Relaxed structures: SnGeSi2O8

In SnGeSi2O8, every Sn atom was replaced by Ti, Zr, Hf or W. Each began in the structure of SnGeSi2O8, and the atoms and the lattice relaxed within its symmetry.

SnGeSi2O8 (P3), unstable to distortion according to a learned potential, relaxed in PBEsol (VASP):
{"group": "P3", "cell": {"a": 5.195, "c": 9.169}, "sites": [["Ge", "1a", 0, 0, 0.0643], ["O", "1a", 0, 0, 0.2522], ["O", "1b", "1/3", "2/3", 0.7688], ["O", "3d", 0.0045, 0.7076, 0.4899], ["O", "3d", 0.0702, 0.3466, 0.0042], ["Si", "1a", 0, 0, 0.4279], ["Si", "1b", "1/3", "2/3", 0.9443], ["Sn", "1b", "1/3", "2/3", 0.5602]]}

TiGeSi2O8 (P3), relaxed in PBEsol (VASP):
{"group": "P3", "cell": {"a": 5.231, "c": 9.06}, "sites": [["Ge", "1a", 0, 0, 0.0624], ["O", "1a", 0, 0, 0.2525], ["O", "1b", "1/3", "2/3", 0.7635], ["O", "3d", 0.0559, 0.7403, 0.4929], ["O", "3d", 0.0753, 0.3462, 0.0021], ["Si", "1a", 0, 0, 0.4299], ["Si", "1b", "1/3", "2/3", 0.9426], ["Ti", "1b", "1/3", "2/3", 0.5642]]}

ZrGeSi2O8 (P3), unstable to distortion according to a learned potential, relaxed in PBEsol (VASP):
{"group": "P3", "cell": {"a": 5.295, "c": 9.303}, "sites": [["Ge", "1a", 0, 0, 0.065], ["O", "1a", 0, 0, 0.2499], ["O", "1b", "1/3", "2/3", 0.7743], ["O", "3d", 0.0278, 0.7273, 0.4853], ["O", "3d", 0.0859, 0.3459, 0.0064], ["Si", "1a", 0, 0, 0.423], ["Si", "1b", "1/3", "2/3", 0.9486], ["Zr", "1b", "1/3", "2/3", 0.564]]}

HfGeSi2O8 (P3), unstable to distortion according to a learned potential, relaxed in PBEsol (VASP):
{"group": "P3", "cell": {"a": 5.295, "c": 9.265}, "sites": [["Ge", "1a", 0, 0, 0.0646], ["Hf", "1b", "1/3", "2/3", 0.564], ["O", "1a", 0, 0, 0.2503], ["O", "1b", "1/3", "2/3", 0.7729], ["O", "3d", 0.0331, 0.7305, 0.4863], ["O", "3d", 0.0859, 0.3458, 0.0057], ["Si", "1a", 0, 0, 0.4241], ["Si", "1b", "1/3", "2/3", 0.9478]]}

WGeSi2O8 (P3), unstable to distortion according to a learned potential, relaxed in PBEsol (VASP):
{"group": "P3", "cell": {"a": 5.176, "c": 9.324}, "sites": [["Ge", "1a", 0, 0, 0.0657], ["O", "1a", 0, 0, 0.2507], ["O", "1b", "1/3", "2/3", 0.7731], ["O", "3d", 0.0284, 0.7186, 0.4853], ["O", "3d", 0.0656, 0.3458, 0.0041], ["Si", "1a", 0, 0, 0.4235], ["Si", "1b", "1/3", "2/3", 0.9477], ["W", "1b", "1/3", "2/3", 0.5711]]}
